Relaxed structures: TiTaC2

In TiTaC2, one C atom in 14 was replaced by F or P. All runs used one cell of 28 atoms, in which the atoms and the lattice relaxed.

F substituting for C in TiTaC2 (R-3m), 1 in 14, relaxed in PBEsol (Quantum ESPRESSO):
{"group": "R3", "cell": {"a": 8.215, "c": 15.192}, "sites": [["C", "3a", 0, 0, 0.1063], ["C", "9b", 0.048, 0.8105, 0.771], ["C", "9b", 0.0484, 0.8078, 0.2751], ["C", "9b", 0.1423, 0.426, 0.6083], ["C", "9b", 0.1452, 0.4299, 0.1065], ["F", "3a", 0, 0, 0.6127], ["Ta", "3a", 0, 0, 0.858], ["Ta", "9b", 0.0469, 0.7932, 0.5174], ["Ta", "9b", 0.1388, 0.4293, 0.8584], ["Ti", "3a", 0, 0, 0.3566], ["Ti", "9b", 0.0448, 0.8074, 0.0223], ["Ti", "9b", 0.1257, 0.4131, 0.3631]]}
